Relaxed structures: Ni3Sb

A uniaxial stress strained Ni3Sb along [001]. Positive strain is tensile. The atoms and the rest of the lattice relaxed, so that the only stress is the imposed one.

Ni3Sb (Pmmn), -2% uniaxial strain along [001], relaxed in PBE (VASP):
{"group": "Pmmn", "origin": 2, "cell": {"a": 4.3, "b": 5.393, "c": 4.454}, "sites": [["Ni", "2b", 0.25, 0.75, 0.3134], ["Ni", "4e", 0.25, 0.5007, 0.8244], ["Sb", "2a", 0.25, 0.25, 0.3189]]}

Ni3Sb (Pmmn), -1% uniaxial strain along [001], relaxed in PBE (VASP):
{"group": "Pmmn", "origin": 2, "cell": {"a": 4.294, "b": 5.359, "c": 4.499}, "sites": [["Ni", "2b", 0.25, 0.75, 0.3147], ["Ni", "4e", 0.25, 0.5005, 0.8265], ["Sb", "2a", 0.25, 0.25, 0.3206]]}

Ni3Sb (Pmmn), +1% uniaxial strain along [001], relaxed in PBE (VASP):
{"group": "Pmmn", "origin": 2, "cell": {"a": 4.272, "b": 5.31, "c": 4.59}, "sites": [["Ni", "2b", 0.25, 0.75, 0.3168], ["Ni", "4e", 0.25, 0.0001, 0.8302], ["Sb", "2a", 0.25, 0.25, 0.3234]]}

Ni3Sb (Pmmn), +2% uniaxial strain along [001], relaxed in PBE (VASP) (doubtful):
{"group": "Pmmn", "origin": 2, "cell": {"a": 4.259, "b": 5.291, "c": 4.635}, "sites": [["Ni", "2b", 0.25, 0.75, 0.3176], ["Ni", "4e", 0.25, 0.0003, 0.8319], ["Sb", "2a", 0.25, 0.25, 0.3246]]}

Ni3Sb (Pmmn), +2% uniaxial strain along [001], other dimensions held, relaxed in PBE (VASP):
{"group": "Pmmn", "origin": 2, "cell": {"a": 4.284, "b": 5.332, "c": 4.635}, "sites": [["Ni", "2b", 0.25, 0.75, 0.3173], ["Ni", "4e", 0.25, 0.0002, 0.831], ["Sb", "2a", 0.25, 0.25, 0.3236]]}
